Relaxed structures from a DFT study of interstitial Pt in C (Fd-3m)

They can include metastable forms and reference structures, such as a clean host or a free molecule. Learned potentials proposed many of the starting structures, and made any amorphous part.

A periodic cell (C280Pt, charge +1, net moment 1 μB), relaxed in r2SCAN with forces of up to 0.11 eV/Å left:
281
Lattice="0 -7.1195 10.6792 -7.1195 -10.6792 0 10.6792 0 -7.1195" pbc="T T T"
C 3.998 -10.228 -6.678
C 9.323 -1.318 -6.656
C 3.096 -9.356 -5.799
C 4.89 -7.566 -5.786
C 6.673 -5.791 -5.777
C 8.454 -4.011 -5.773
C 8.46 -0.54 -5.58
C 3.992 -8.459 -4.899
C 5.779 -6.681 -4.892
C 7.562 -4.908 -4.881
C 9.341 -3.121 -4.879
C 2.241 -10.246 -4.826
C 5.773 -3.195 -4.808
C 7.553 -1.423 -4.762
C 3.133 -11.126 -3.971
C 1.333 -9.341 -3.964
C 4.89 -9.348 -4.007
C 3.103 -7.573 -4.006
C 6.673 -7.568 -4.007
C 4.886 -5.8 -3.997
C 6.669 -4.053 -3.955
C 4.87 -2.248 -3.957
C 8.454 -2.272 -3.936
C 6.646 -0.469 -3.929
C 2.232 -12.021 -3.087
C 0.436 -10.236 -3.081
C 4.015 -10.235 -3.1
C 2.222 -8.453 -3.098
C 5.782 -8.457 -3.121
C 0.437 -6.668 -3.1
C 3.995 -6.684 -3.117
C 7.567 -6.68 -3.119
C 2.215 -4.903 -3.116
C 5.777 -4.922 -3.094
C 3.985 -3.128 -3.094
C 7.563 -3.146 -3.074
C 5.762 -1.348 -3.07
C 3.126 -12.901 -2.218
C -2.245 -11.126 -2.195
C 1.335 -11.119 -2.21
C 4.905 -11.123 -2.222
C -0.454 -9.341 -2.202
C 3.117 -9.343 -2.217
C 1.326 -7.561 -2.218
C 4.89 -7.569 -2.232
C -0.448 -5.782 -2.216
C 3.103 -5.788 -2.232
C 6.674 -5.796 -2.224
C 1.329 -4.009 -2.224
C 4.883 -4.01 -2.221
C 8.462 -4.014 -2.216
C 3.098 -2.229 -2.21
C 6.666 -2.227 -2.208
C 7.573 -8.457 -1.356
C 2.236 -13.785 -1.342
C 0.445 -12.002 -1.334
C 4.015 -12.009 -1.331
C -1.345 -10.231 -1.318
C 2.229 -10.229 -1.327
C 5.793 -10.236 -1.342
C 0.44 -8.451 -1.324
C 4.004 -8.454 -1.34
C -3.122 -8.45 -1.322
C -1.337 -6.671 -1.324
C 2.211 -6.673 -1.341
C 5.783 -6.677 -1.349
C 0.444 -4.897 -1.33
C 3.99 -4.893 -1.347
C 7.57 -4.893 -1.348
C 2.212 -3.116 -1.329
C 5.775 -3.103 -1.344
C 3.988 -1.334 -1.32
C 3.134 -14.669 -0.469
C 1.342 -12.876 -0.466
C 4.9 -9.343 -0.456
C 3.098 -7.561 -0.465
C 6.684 -7.561 -0.473
C 4.883 -5.77 -0.479
C 8.473 -5.775 -0.478
C 6.675 -3.969 -0.487
C 4.905 -12.897 -0.448
C -4.017 -11.121 -0.436
C -0.449 -11.118 -0.44
C 3.124 -11.114 -0.444
C -2.232 -9.34 -0.435
C 1.335 -9.341 -0.44
C -4.006 -7.559 -0.439
C -0.448 -7.562 -0.437
C -2.224 -5.783 -0.437
C 1.33 -5.784 -0.444
C -0.438 -4.011 -0.44
C 3.105 -4.002 -0.446
C 1.324 -2.221 -0.441
C 4.885 -2.218 -0.444
C 4.018 -13.783 0.436
C 0.453 -13.745 0.396
C -1.34 -12.007 0.444
C 2.234 -11.998 0.437
C 5.795 -12.012 0.442
C 0.444 -10.23 0.447
C 4.016 -10.226 0.446
C -4.898 -8.451 0.447
C 2.224 -8.45 0.444
C 5.795 -8.447 0.408
C 0.444 -6.673 0.448
C 3.969 -6.66 0.397
C 7.581 -6.66 0.391
C 2.214 -4.888 0.442
C 9.372 -4.87 0.396
C 5.78 -4.835 0.369
C 3.994 -3.104 0.44
C 2.214 -1.33 0.449
C -3.122 -10.232 0.45
C -1.338 -8.453 0.451
C -3.115 -6.674 0.451
C -1.334 -4.896 0.452
C 0.438 -3.11 0.45
C 1.355 -14.603 1.247
C 8.527 -7.559 1.24
C 6.679 -5.691 1.214
C -4.013 -12.898 1.333
C -0.443 -12.891 1.322
C 3.129 -12.885 1.323
C -5.793 -11.12 1.336
C -2.229 -11.121 1.334
C 1.338 -11.118 1.331
C 4.904 -11.119 1.335
C 6.701 -9.369 1.279
C -4.009 -9.342 1.337
C -0.445 -9.343 1.335
C 3.12 -9.34 1.334
C -2.225 -7.564 1.338
C 1.336 -7.563 1.335
C 4.868 -7.532 1.258
C -0.444 -5.785 1.338
C 3.102 -5.775 1.324
C 10.31 -5.764 1.251
C 1.329 -3.999 1.336
C 4.89 -3.983 1.314
C -0.453 -2.219 1.343
C 7.745 -8.559 2.039
C 5.675 -6.456 1.977
C 9.455 -6.636 2.092
C 7.599 -4.774 2.084
C 4.032 -15.558 2.202
C -1.334 -13.789 2.214
C 2.24 -13.763 2.198
C -6.677 -12.009 2.232
C -3.118 -12.013 2.222
C 0.446 -12.009 2.218
C 4.012 -12.008 2.224
C -4.899 -10.233 2.223
C -1.336 -10.234 2.221
C 2.226 -10.234 2.225
C 5.799 -10.244 2.234
C -3.116 -8.455 2.224
C 0.447 -8.456 2.223
C 4.002 -8.442 2.229
C -1.332 -6.677 2.226
C 2.226 -6.672 2.221
C 0.447 -4.894 2.225
C 3.98 -4.861 2.211
C 2.217 -3.105 2.223
C 1.518 -16.268 2.829
C -0.421 -14.68 3.093
C 3.146 -14.649 3.096
C -5.785 -12.899 3.114
C -2.224 -12.905 3.108
C 1.334 -12.903 3.105
C 4.904 -12.896 3.114
C -4.006 -11.124 3.111
C -0.445 -11.126 3.108
C 3.098 -11.143 3.119
C 6.678 -11.129 3.126
C 8.479 -9.356 3.109
C -2.223 -9.345 3.109
C 1.336 -9.347 3.112
Pt 6.475 -7.683 3.121
C -0.44 -7.566 3.11
C 3.115 -7.565 3.117
C -2.22 -5.791 3.116
C 1.34 -5.783 3.111
C 4.881 -5.745 3.086
C -0.44 -4.006 3.116
C 3.106 -3.991 3.108
C 4.854 -9.399 3.152
C 7.795 -6.45 3.345
C -1.317 -15.59 4.009
C 2.255 -15.537 3.958
C -3.111 -13.796 3.999
C 0.445 -13.796 3.994
C 4.016 -13.782 3.998
C -4.891 -12.014 4.002
C -1.334 -12.018 3.996
C 2.213 -12.027 4.003
C 5.785 -12.021 4.014
C 3.963 -10.28 4.027
C -3.113 -10.237 3.996
C 0.445 -10.24 3.997
C 7.554 -10.248 4.025
C -1.329 -8.458 3.995
C 2.224 -8.461 4.004
C 0.453 -6.675 3.996
C 4.002 -6.688 4.009
C -1.329 -4.896 4.002
C 2.23 -4.892 3.999
C 0.451 -3.111 4.003
C 5.573 -8.707 4.336
C 7.479 -6.778 4.565
C -2.219 -14.689 4.894
C 1.318 -14.698 4.878
C -3.999 -12.906 4.888
C -0.448 -12.91 4.889
C 3.105 -12.915 4.893
C 4.882 -11.158 4.921
C -2.222 -11.13 4.883
C 1.326 -11.134 4.893
C 3.087 -9.359 4.915
C -4.002 -9.347 4.883
C -0.438 -9.349 4.881
C -2.216 -7.567 4.88
C 1.344 -7.566 4.884
C -0.433 -5.782 4.88
C 3.122 -5.785 4.892
C 1.344 -4 4.886
C 6.649 -9.447 5.024
C 4.813 -7.596 5.012
C -0.531 -16.462 5.092
C -3.116 -15.577 5.793
C 0.43 -15.556 5.849
C -4.887 -13.791 5.781
C -1.334 -13.796 5.787
C 2.213 -13.808 5.78
C -3.109 -12.021 5.773
C 0.439 -12.023 5.78
C 3.99 -12.036 5.795
C -1.327 -10.243 5.766
C 2.208 -10.248 5.792
C 0.459 -8.459 5.764
C -1.319 -6.673 5.759
C 2.231 -6.676 5.778
C 0.46 -4.888 5.767
C 3.936 -8.47 5.861
C 5.701 -6.685 5.911
C -2.209 -9.352 6.642
C -0.413 -7.563 6.633
C 1.359 -5.778 6.649
C -2.273 -16.465 6.742
C -4 -14.679 6.673
C -0.454 -14.667 6.707
C -2.224 -12.906 6.672
C 1.324 -12.911 6.673
C -3.996 -11.135 6.657
C -0.446 -11.13 6.669
C 3.102 -11.135 6.68
C 1.327 -9.35 6.676
C 3.076 -7.569 6.717
C -3.097 -10.262 7.525
C -1.289 -8.458 7.501
C 0.486 -6.667 7.517
C -3.15 -17.354 7.609
C -4.886 -15.568 7.56
C -1.35 -15.568 7.596
C -3.112 -13.791 7.566
C -1.332 -12.019 7.562
C 0.444 -10.241 7.561
C 2.202 -8.46 7.585
C -5.768 -14.669 8.445
C -2.218 -11.132 8.45
C -0.436 -9.346 8.443
C -4.021 -16.459 8.475
C -2.231 -14.677 8.471
C -3.998 -12.899 8.456
C 1.329 -7.561 8.457
C -4.885 -13.786 9.343
C -3.109 -12.014 9.348
C -1.311 -10.253 9.341
C 0.436 -8.45 9.346
C -4.906 -17.349 9.355
C -5.787 -16.456 10.234
C -0.451 -7.536 10.224

A periodic cell (C280Pt, charge +1, net moment 1 μB), relaxed in r2SCAN with forces of up to 0.16 eV/Å left:
281
Lattice="0 -7.1195 10.6792 -7.1195 -10.6792 0 10.6792 0 -7.1195" pbc="T T T"
C 4.003 -10.24 -6.67
C 9.337 -1.333 -6.673
C 3.117 -9.352 -5.782
C 4.886 -7.57 -5.772
C 6.669 -5.783 -5.781
C 8.448 -4.003 -5.786
C 8.452 -0.448 -5.784
C 2.226 -10.244 -4.895
C 4.003 -8.459 -4.889
C 5.779 -6.672 -4.892
C 7.559 -4.893 -4.895
C 5.784 -3.113 -4.893
C 9.335 -3.116 -4.898
C 7.561 -1.337 -4.895
C 3.104 -11.129 -4.011
C 1.349 -9.36 -4.004
C 4.89 -9.348 -4.001
C 3.117 -7.566 -4.001
C 6.672 -7.557 -4.01
C 4.894 -5.782 -4.003
C 6.671 -4.004 -4.005
C 4.899 -2.222 -4.002
C 8.447 -2.228 -4.006
C 6.675 -0.447 -4.003
C 2.215 -12.019 -3.118
C 0.447 -10.24 -3.114
C 3.983 -10.231 -3.121
C 2.224 -8.454 -3.114
C 5.781 -8.451 -3.117
C 0.467 -6.668 -3.116
C 4.005 -6.672 -3.114
C 7.561 -6.67 -3.12
C 2.24 -4.888 -3.111
C 5.784 -4.893 -3.115
C 4.012 -3.111 -3.111
C 7.56 -3.117 -3.116
C 5.787 -1.337 -3.112
C 3.097 -12.911 -2.228
C -2.221 -11.129 -2.219
C 1.332 -11.127 -2.226
C 4.848 -11.116 -2.237
C -0.443 -9.349 -2.222
C 3.103 -9.338 -2.227
C 1.339 -7.56 -2.224
C 4.89 -7.559 -2.225
C -0.399 -5.769 -2.193
C 3.12 -5.78 -2.222
C 6.671 -5.784 -2.227
C 1.362 -3.992 -2.215
C 4.898 -4.003 -2.223
C 8.447 -4.009 -2.228
C 3.126 -2.22 -2.219
C 6.675 -2.227 -2.225
C 2.214 -13.803 -1.337
C 0.445 -12.018 -1.336
C 3.978 -12.02 -1.336
C -1.333 -10.244 -1.326
C 2.218 -10.231 -1.339
C 5.705 -10.189 -1.334
C -3.119 -8.524 -1.264
C 0.444 -8.449 -1.338
C 3.983 -8.435 -1.336
C 7.565 -8.449 -1.344
C -1.344 -6.68 -1.318
C 2.227 -6.666 -1.332
C 5.783 -6.673 -1.337
C 0.481 -4.885 -1.302
C 4.01 -4.892 -1.333
C 7.56 -4.899 -1.337
C 2.24 -3.109 -1.326
C 5.787 -3.116 -1.334
C 4.011 -1.338 -1.328
C 1.335 -9.338 -0.452
C 3.094 -14.7 -0.443
C 1.333 -12.908 -0.449
C 4.839 -12.928 -0.427
C -4.005 -11.136 -0.434
C -0.439 -11.127 -0.447
C 3.103 -11.123 -0.449
C -2.227 -9.38 -0.409
C 4.853 -9.312 -0.448
C -4.021 -7.583 -0.413
C -0.443 -7.56 -0.443
C 3.107 -7.551 -0.446
C 6.671 -7.564 -0.449
C -2.23 -5.784 -0.439
C 1.351 -5.778 -0.43
C 4.896 -5.783 -0.445
C 8.447 -5.791 -0.448
C -0.441 -3.998 -0.435
C 3.124 -4.002 -0.439
C 6.675 -4.008 -0.447
C 1.337 -2.226 -0.44
C 4.9 -2.227 -0.442
C 0.447 -13.8 0.44
C -1.328 -12.017 0.443
C 2.226 -12.016 0.435
C 0.453 -10.229 0.433
C 3.983 -10.228 0.448
C -1.332 -8.453 0.445
C 2.222 -8.446 0.442
C 5.775 -8.45 0.438
C -3.122 -6.671 0.447
C 0.449 -6.668 0.448
C 4.005 -6.67 0.444
C 7.561 -6.68 0.441
C -1.337 -4.89 0.446
C 5.787 -4.896 0.444
C 9.334 -4.906 0.445
C 0.446 -3.112 0.449
C 4.011 -3.115 0.449
C 3.974 -13.813 0.455
C 5.688 -12.027 0.512
C -3.113 -10.254 0.464
C -4.905 -8.465 0.462
C 2.235 -4.891 0.453
C 2.226 -1.34 0.451
C 1.334 -14.691 1.331
C -4.002 -12.907 1.338
C -0.434 -12.904 1.325
C 3.105 -12.911 1.336
C -5.789 -11.13 1.335
C -2.218 -11.13 1.337
C 1.354 -11.118 1.312
C -4.007 -9.348 1.34
C -0.432 -9.333 1.32
C 3.11 -9.336 1.332
C 6.666 -9.345 1.329
C 1.339 -7.556 1.332
C 4.894 -7.563 1.331
C 8.45 -7.568 1.333
C -2.224 -7.548 1.322
C -0.444 -5.778 1.332
C 3.12 -5.78 1.338
C 6.675 -5.79 1.33
C 10.223 -5.795 1.339
C 1.336 -4.004 1.336
C 4.899 -4.005 1.335
C -0.458 -2.225 1.329
C 4.845 -11.127 1.372
C 3.991 -15.588 2.234
C -1.326 -13.797 2.22
C 2.233 -13.801 2.216
C -6.696 -12.019 2.21
C -3.108 -12.014 2.224
C 0.487 -12.01 2.185
C 3.977 -12.017 2.249
C -4.897 -10.237 2.228
C -1.315 -10.217 2.194
C 2.232 -10.227 2.218
C 5.774 -10.238 2.229
C 4.007 -8.451 2.221
C 7.559 -8.457 2.221
C -3.112 -8.424 2.197
C 0.455 -8.444 2.218
C -1.333 -6.663 2.217
C 2.23 -6.67 2.224
C 5.785 -6.68 2.217
C 9.34 -6.682 2.226
C 0.444 -4.892 2.223
C 4.009 -4.894 2.226
C 7.568 -4.903 2.216
C 2.219 -3.115 2.222
C -0.372 -11.105 3.045
C 1.335 -16.471 3.114
C -0.431 -14.69 3.1
C 3.112 -14.692 3.119
C -5.826 -12.908 3.084
C -2.212 -12.889 3.108
C 1.368 -12.905 3.089
C -3.999 -11.127 3.109
C 3.11 -11.119 3.122
C 6.667 -11.124 3.12
C -2.216 -9.283 3.054
C 1.356 -9.328 3.104
C 4.894 -9.341 3.115
C 8.449 -9.334 3.122
C 3.123 -7.558 3.112
C 6.672 -7.568 3.11
C -0.435 -7.545 3.102
C -2.23 -5.782 3.11
C 1.337 -5.78 3.111
C 4.899 -5.794 3.103
C -0.458 -4.009 3.109
C 3.113 -4.002 3.116
C 4.86 -12.911 3.15
C -1.214 -11.999 3.895
C -3.088 -10.152 3.924
C -1.325 -15.6 3.977
C 2.232 -15.585 4.004
C -3.123 -13.785 4.012
C 0.504 -13.801 3.96
C 3.989 -13.799 4.025
C -4.971 -12.021 3.96
C 2.235 -12.01 4.004
C 5.775 -12.015 4.014
C 0.487 -10.212 3.986
C 4.008 -10.23 4.006
C 7.559 -10.232 4.007
C 5.785 -8.454 4.004
C -1.317 -8.419 3.984
C 2.241 -8.443 4
C 0.451 -6.665 4
C 4.01 -6.674 4.003
C 7.565 -6.683 4
C -1.344 -4.899 4.001
C 2.22 -4.898 4.008
C 0.419 -3.126 3.998
C -1.975 -10.86 4.637
C -0.353 -12.91 4.831
C -0.438 -16.477 4.891
C -2.206 -14.711 4.867
C 1.359 -14.694 4.888
C -4.203 -12.978 4.85
C 3.113 -12.904 4.904
C 1.36 -11.111 4.889
C 4.894 -11.12 4.899
C -4.002 -9.335 4.892
C -0.372 -9.271 4.876
C 3.127 -9.335 4.893
C 6.671 -9.343 4.896
C -2.225 -7.557 4.885
C 4.899 -7.563 4.894
C 1.358 -7.543 4.889
C -0.46 -5.795 4.891
C 3.119 -5.784 4.896
C 1.284 -4.046 4.897
C -2.479 -11.7 5.461
C -1.13 -13.926 5.617
C -3.116 -15.588 5.798
C 0.482 -15.608 5.78
C -4.99 -13.866 5.796
C 2.234 -13.795 5.788
C -3.701 -12.014 5.783
C 0.486 -12.003 5.777
C 4.007 -12.011 5.788
C 2.245 -10.222 5.784
C -1.216 -10.121 5.768
C 0.487 -8.415 5.78
C 4.013 -8.45 5.786
C -1.342 -6.679 5.781
C 2.232 -6.671 5.787
C 5.787 -6.678 5.786
C 0.412 -4.923 5.786
C -2.223 -16.472 6.682
C -4.08 -14.763 6.71
C -0.396 -14.715 6.663
Pt -2.307 -12.976 6.732
C 1.354 -12.899 6.676
C -4.205 -11.079 6.741
C -0.358 -11.061 6.682
C 3.125 -11.117 6.677
C -2.218 -9.336 6.654
C 1.372 -9.314 6.675
C -0.447 -7.565 6.673
C 3.126 -7.559 6.679
C 1.304 -5.817 6.681
C -3.129 -10.242 7.55
C -3.112 -17.361 7.574
C -4.949 -15.633 7.58
C -1.341 -15.59 7.575
C 0.504 -10.189 7.571
C -1.335 -8.455 7.564
C 2.244 -8.442 7.57
C 0.43 -6.691 7.57
C -1.141 -11.85 7.694
C -3.325 -14.043 7.822
C -4.017 -16.496 8.477
C -2.263 -14.772 8.546
C -5.815 -14.704 8.472
C -4.085 -12.938 8.536
C -2.214 -11.096 8.478
C -0.435 -9.332 8.459
C 1.333 -7.57 8.462
C -4.901 -17.371 9.358
C -4.954 -13.808 9.405
C -3.124 -12.023 9.359
C -1.331 -10.207 9.368
C 0.447 -8.453 9.351
C -5.79 -16.473 10.242
C -0.448 -7.566 10.238

A periodic cell (C128Pt, charge +2), relaxed in HSE06:
129
Lattice="7.1195 -7.1195 0 7.1195 0 7.1195 0 -7.1195 7.1195" pbc="T T T"
C 6.656 -5.708 1.207
C 4.874 -4.009 1.313
C 3.1 -2.244 1.323
C 1.362 -0.466 1.26
C 5.636 -6.44 1.958
C 7.708 -8.592 2.072
C 3.961 -4.878 2.205
C 2.224 -3.145 2.217
Pt 6.439 -7.617 3.103
C 4.853 -5.747 3.078
C 3.098 -4.014 3.107
C 6.675 -4.014 3.093
C 1.339 -2.26 3.107
C 4.881 -2.241 3.106
C 3.105 -0.449 3.096
C 7.731 -6.373 3.322
C 7.545 -10.27 4.008
C 9.32 -8.457 4.002
C 3.991 -6.704 3.992
C 2.216 -4.914 3.994
C 5.772 -4.91 3.997
C 3.99 -3.127 3.994
C 5.608 -8.739 4.271
C 7.471 -6.771 4.531
C 3.112 -5.802 4.88
C 10.212 -5.816 4.871
C 1.331 -4.027 4.883
C 4.885 -4.016 4.884
C 8.429 -4.039 4.866
C 3.104 -2.235 4.884
C 6.664 -2.243 4.877
C 4.882 -0.463 4.876
C 6.649 -9.459 4.984
C 8.468 -7.652 5.049
C 4.832 -7.616 4.967
C 6.561 -5.788 5.059
C 7.553 -12.032 5.764
C 5.765 -10.308 5.826
C 9.335 -10.249 5.773
C 3.949 -8.493 5.814
C 11.113 -8.466 5.771
C 2.217 -6.694 5.762
C 9.349 -6.697 5.825
C 3.997 -4.912 5.773
C 7.544 -4.898 5.824
C 5.775 -3.128 5.771
C 7.543 -8.536 5.865
C 5.702 -6.709 5.873
C 1.336 -5.795 6.639
C 11.991 -5.794 6.635
C 8.441 -2.251 6.646
C 6.667 -0.456 6.639
C 6.662 -11.145 6.66
C 4.871 -9.379 6.689
C 8.453 -9.38 6.697
C 3.096 -7.586 6.665
C 6.646 -7.604 6.72
C 10.23 -7.58 6.674
C 4.861 -5.802 6.7
C 8.441 -5.803 6.695
C 3.117 -4.011 6.65
C 6.656 -4.013 6.679
C 10.211 -4.03 6.662
C 4.888 -2.236 6.655
C 7.556 -13.798 7.511
C 5.761 -11.987 7.491
C 9.35 -12.017 7.522
C 7.552 -10.241 7.547
C 2.227 -8.482 7.519
C 12.898 -8.457 7.527
C 3.999 -6.695 7.548
C 11.085 -6.676 7.524
C 7.559 -3.147 7.54
C 3.978 -10.254 7.558
C 11.125 -10.243 7.552
C 5.759 -8.486 7.585
C 9.341 -8.47 7.57
C 7.547 -6.699 7.58
C 5.771 -4.911 7.57
C 9.324 -4.911 7.564
C 8.468 -11.086 8.392
C 10.243 -9.349 8.447
C 11.98 -7.548 8.38
C 3.155 -5.792 8.389
C 10.211 -5.795 8.443
C 4.895 -4.016 8.446
C 6.667 -2.257 8.418
C 6.663 -9.364 8.456
C 4.879 -7.585 8.456
C 8.446 -7.584 8.457
C 6.662 -5.804 8.458
C 8.441 -4.026 8.451
C 9.426 -13.807 9.22
C 7.551 -11.927 9.213
C 11.13 -12.026 9.324
C 12.899 -10.263 9.346
C 5.765 -10.249 9.335
C 9.348 -10.23 9.326
C 3.988 -8.475 9.337
C 7.552 -8.473 9.341
C 11.119 -8.456 9.345
C 5.771 -6.695 9.341
C 9.332 -6.691 9.339
C 7.552 -4.916 9.342
C 8.666 -12.74 9.972
C 10.244 -11.126 10.217
C 8.448 -9.359 10.222
C 6.664 -7.583 10.226
C 10.224 -7.582 10.227
C 4.887 -5.803 10.222
C 8.445 -5.803 10.227
C 6.666 -4.031 10.232
C 11.972 -9.419 10.257
C 11.111 -13.812 11.107
C 9.372 -12.001 11.082
C 12.889 -12.039 11.115
C 7.553 -10.252 11.105
C 11.086 -10.281 11.123
C 5.771 -8.473 11.11
C 9.331 -8.475 11.114
C 7.553 -6.694 11.111
C 11.993 -11.164 12.012
C 10.204 -9.377 12.009
C 8.446 -7.583 11.996
C 6.665 -5.804 11.996
C 12.888 -13.809 12.877
C 11.093 -12.041 12.882
C 9.318 -10.269 12.884
C 7.553 -8.474 12.879

A periodic cell (C128Pt, charge +1, net moment 1 μB), relaxed in HSE06:
129
Lattice="7.1195 -7.1195 0 7.1195 0 7.1195 0 -7.1195 7.1195" pbc="T T T"
C 6.667 -5.709 1.21
C 4.878 -4.012 1.316
C 3.099 -2.241 1.324
C 1.373 -0.454 1.25
C 5.661 -6.455 1.957
C 7.711 -8.567 2.059
C 3.97 -4.883 2.209
C 2.223 -3.141 2.219
Pt 6.424 -7.669 3.099
C 4.87 -5.757 3.075
C 3.101 -4.014 3.105
C 6.687 -4.021 3.089
C 1.34 -2.249 3.102
C 4.88 -2.241 3.105
C 3.095 -0.437 3.094
C 7.781 -6.489 3.318
C 7.542 -10.259 4.009
C 9.311 -8.453 4.007
C 3.998 -6.704 3.996
C 2.217 -4.911 3.994
C 5.791 -4.926 3.997
C 3.993 -3.129 3.994
C 5.584 -8.73 4.311
C 7.46 -6.808 4.533
C 3.115 -5.8 4.879
C 10.196 -5.818 4.864
C 1.33 -4.021 4.882
C 4.894 -4.022 4.879
C 8.424 -4.042 4.865
C 3.103 -2.234 4.881
C 6.664 -2.243 4.874
C 4.879 -0.46 4.873
C 6.643 -9.455 4.997
C 4.821 -7.617 4.987
C 8.448 -7.673 5.071
C 6.579 -5.805 5.063
C 7.553 -12.028 5.762
C 5.761 -10.311 5.831
C 9.335 -10.246 5.773
C 3.94 -8.488 5.825
C 11.111 -8.465 5.768
C 2.219 -6.691 5.761
C 9.336 -6.706 5.825
C 4.003 -4.91 5.771
C 7.541 -4.904 5.824
C 5.777 -3.13 5.768
C 7.545 -8.547 5.885
C 5.706 -6.705 5.88
C 1.338 -5.79 6.635
C 11.989 -5.794 6.634
C 3.12 -4.008 6.645
C 8.441 -2.249 6.644
C 6.669 -0.453 6.636
C 6.66 -11.146 6.663
C 4.868 -9.379 6.695
C 8.449 -9.384 6.705
C 3.094 -7.584 6.668
C 6.644 -7.606 6.729
C 10.226 -7.579 6.672
C 4.865 -5.801 6.702
C 8.44 -5.804 6.697
C 6.66 -4.015 6.677
C 10.209 -4.03 6.662
C 4.89 -2.235 6.651
C 7.56 -13.793 7.506
C 5.765 -11.991 7.495
C 9.354 -12.009 7.516
C 7.555 -10.24 7.547
C 11.126 -10.239 7.55
C 2.226 -8.476 7.518
C 12.899 -8.456 7.521
C 4.002 -6.688 7.547
C 11.084 -6.678 7.52
C 7.558 -3.145 7.537
C 3.978 -10.255 7.562
C 5.757 -8.486 7.592
C 9.34 -8.47 7.571
C 7.546 -6.698 7.585
C 5.772 -4.907 7.571
C 9.324 -4.912 7.566
C 8.464 -11.077 8.382
C 10.244 -9.346 8.447
C 11.982 -7.54 8.371
C 3.163 -5.783 8.382
C 10.215 -5.796 8.444
C 4.897 -4.009 8.447
C 6.677 -2.253 8.406
C 6.663 -9.366 8.458
C 4.876 -7.582 8.459
C 8.447 -7.583 8.46
C 6.661 -5.8 8.461
C 8.442 -4.023 8.451
C 9.429 -13.772 9.213
C 7.582 -11.921 9.206
C 11.131 -12.02 9.321
C 5.769 -10.253 9.338
C 12.903 -10.253 9.345
C 9.347 -10.228 9.321
C 3.982 -8.47 9.34
C 7.552 -8.472 9.342
C 11.122 -8.452 9.342
C 5.769 -6.692 9.342
C 9.334 -6.69 9.341
C 7.552 -4.911 9.344
C 8.618 -12.73 9.946
C 10.234 -11.129 10.215
C 8.449 -9.358 10.222
C 6.663 -7.581 10.226
C 10.229 -7.579 10.229
C 4.883 -5.798 10.222
C 8.446 -5.8 10.228
C 6.665 -4.023 10.233
C 11.972 -9.41 10.262
C 11.104 -13.808 11.105
C 9.348 -12.008 11.067
C 12.887 -12.035 11.114
C 7.553 -10.253 11.104
C 11.082 -10.281 11.121
C 5.769 -8.471 11.11
C 9.331 -8.474 11.113
C 7.553 -6.691 11.111
C 11.988 -11.164 12.012
C 10.202 -9.375 12.011
C 8.447 -7.58 11.995
C 6.664 -5.8 11.995
C 12.886 -13.807 12.874
C 11.085 -12.043 12.879
C 9.315 -10.271 12.883
C 7.553 -8.472 12.877
